Relaxed structures: TiTa2Ru6Al3

One point defect at a time was put into TiTa2Ru6Al3: Ru vacancy (next to 4 Al and 4 Ta); Ru vacancy (next to 4 Al, 1 Ta and 3 Ti); Ta vacancy. The perfect cell has 36 atoms. Its lattice was held, and the atoms relaxed.

A neutral Ru vacancy (next to 4 Al and 4 Ta) in TiTa2Ru6Al3 (P-3m1), 36-atom cell, relaxed in r2SCAN:
{"group": "P31m", "cell": {"a": 7.494, "c": 10.591}, "sites": [["Al", "1a", 0, 0, 0.1646], ["Al", "2b", "1/3", "2/3", 0.1629], ["Al", "3c", 0, 0.3355, 0.8376], ["Al", "3c", 0, 0.6691, 0.4987], ["Ru", "1a", 0, 0, 0.9138], ["Ru", "2b", "1/3", "2/3", 0.4163], ["Ru", "2b", "1/3", "2/3", 0.9171], ["Ru", "3c", 0, 0.3309, 0.0843], ["Ru", "3c", 0, 0.334, 0.5834], ["Ru", "3c", 0, 0.662, 0.2504], ["Ru", "3c", 0, 0.6696, 0.7497], ["Ta", "1a", 0, 0, 0.664], ["Ta", "2b", "1/3", "2/3", 0.6689], ["Ta", "3c", 0, 0.3267, 0.3332], ["Ti", "3c", 0, 0.6673, 0.9996]]}

A neutral Ru vacancy (next to 4 Al and 4 Ta) in TiTa2Ru6Al3 (P-3m1), 36-atom cell, relaxed in PBEsol:
{"group": "P31m", "cell": {"a": 7.462, "c": 10.552}, "sites": [["Al", "1a", 0, 0, 0.8341], ["Al", "2b", "1/3", "2/3", 0.8371], ["Al", "3c", 0, 0.3355, 0.1624], ["Al", "3c", 0, 0.6709, 0.5018], ["Ru", "1a", 0, 0, 0.0859], ["Ru", "2b", "1/3", "2/3", 0.0828], ["Ru", "2b", "1/3", "2/3", 0.5838], ["Ru", "3c", 0, 0.3309, 0.916], ["Ru", "3c", 0, 0.3348, 0.4164], ["Ru", "3c", 0, 0.6613, 0.75], ["Ru", "3c", 0, 0.6698, 0.2501], ["Ta", "1a", 0, 0, 0.3364], ["Ta", "2b", "1/3", "2/3", 0.3311], ["Ta", "3c", 0, 0.3256, 0.6667], ["Ti", "3c", 0, 0.6676, 0.0003]]}

A neutral Ru vacancy (next to 4 Al, 1 Ta and 3 Ti) in TiTa2Ru6Al3 (P-3m1), 36-atom cell, relaxed in r2SCAN:
{"group": "P31m", "cell": {"a": 7.494, "c": 10.591}, "sites": [["Al", "1a", 0, 0, 0.1609], ["Al", "2b", "1/3", "2/3", 0.163], ["Al", "3c", 0, 0.3323, 0.8371], ["Al", "3c", 0, 0.665, 0.5], ["Ru", "1a", 0, 0, 0.4196], ["Ru", "2b", "1/3", "2/3", 0.4162], ["Ru", "2b", "1/3", "2/3", 0.9169], ["Ru", "3c", 0, 0.3306, 0.584], ["Ru", "3c", 0, 0.3357, 0.0829], ["Ru", "3c", 0, 0.6664, 0.7504], ["Ru", "3c", 0, 0.6681, 0.2486], ["Ta", "1a", 0, 0, 0.6748], ["Ta", "2b", "1/3", "2/3", 0.669], ["Ta", "3c", 0, 0.3324, 0.3311], ["Ti", "3c", 0, 0.6661, 0.9983]]}

A neutral Ru vacancy (next to 4 Al, 1 Ta and 3 Ti) in TiTa2Ru6Al3 (P-3m1), 36-atom cell, relaxed in PBEsol:
{"group": "P31m", "cell": {"a": 7.462, "c": 10.552}, "sites": [["Al", "1a", 0, 0, 0.8419], ["Al", "2b", "1/3", "2/3", 0.837], ["Al", "3c", 0, 0.3304, 0.1621], ["Al", "3c", 0, 0.6648, 0.5], ["Ru", "1a", 0, 0, 0.5804], ["Ru", "2b", "1/3", "2/3", 0.0829], ["Ru", "2b", "1/3", "2/3", 0.5837], ["Ru", "3c", 0, 0.3303, 0.416], ["Ru", "3c", 0, 0.3366, 0.917], ["Ru", "3c", 0, 0.6658, 0.2496], ["Ru", "3c", 0, 0.6683, 0.7516], ["Ta", "1a", 0, 0, 0.3248], ["Ta", "2b", "1/3", "2/3", 0.3308], ["Ta", "3c", 0, 0.3322, 0.669], ["Ti", "3c", 0, 0.6675, 0.0019]]}

A neutral Ta vacancy in TiTa2Ru6Al3 (P-3m1), 36-atom cell, relaxed in r2SCAN:
{"group": "P31m", "cell": {"a": 7.494, "c": 10.591}, "sites": [["Al", "1a", 0, 0, 0.8388], ["Al", "2b", "1/3", "2/3", 0.8366], ["Al", "3c", 0, 0.3348, 0.4978], ["Al", "3c", 0, 0.6601, 0.1647], ["Ru", "1a", 0, 0, 0.0929], ["Ru", "1a", 0, 0, 0.5798], ["Ru", "2b", "1/3", "2/3", 0.0822], ["Ru", "2b", "1/3", "2/3", 0.5836], ["Ru", "3c", 0, 0.323, 0.2504], ["Ru", "3c", 0, 0.3345, 0.7506], ["Ru", "3c", 0, 0.6649, 0.9172], ["Ru", "3c", 0, 0.6681, 0.4149], ["Ta", "2b", "1/3", "2/3", 0.3302], ["Ta", "3c", 0, 0.669, 0.6667], ["Ti", "3c", 0, 0.3304, 0.002]]}

A neutral Ta vacancy in TiTa2Ru6Al3 (P-3m1), 36-atom cell, relaxed in PBEsol:
{"group": "P31m", "cell": {"a": 7.462, "c": 10.552}, "sites": [["Al", "1a", 0, 0, 0.1607], ["Al", "2b", "1/3", "2/3", 0.1634], ["Al", "3c", 0, 0.3348, 0.5025], ["Al", "3c", 0, 0.6611, 0.8352], ["Ru", "1a", 0, 0, 0.4204], ["Ru", "1a", 0, 0, 0.9073], ["Ru", "2b", "1/3", "2/3", 0.4164], ["Ru", "2b", "1/3", "2/3", 0.9182], ["Ru", "3c", 0, 0.3236, 0.7497], ["Ru", "3c", 0, 0.3345, 0.2492], ["Ru", "3c", 0, 0.6649, 0.0827], ["Ru", "3c", 0, 0.6698, 0.5853], ["Ta", "2b", "1/3", "2/3", 0.67], ["Ta", "3c", 0, 0.6692, 0.3333], ["Ti", "3c", 0, 0.3302, 0.9977]]}
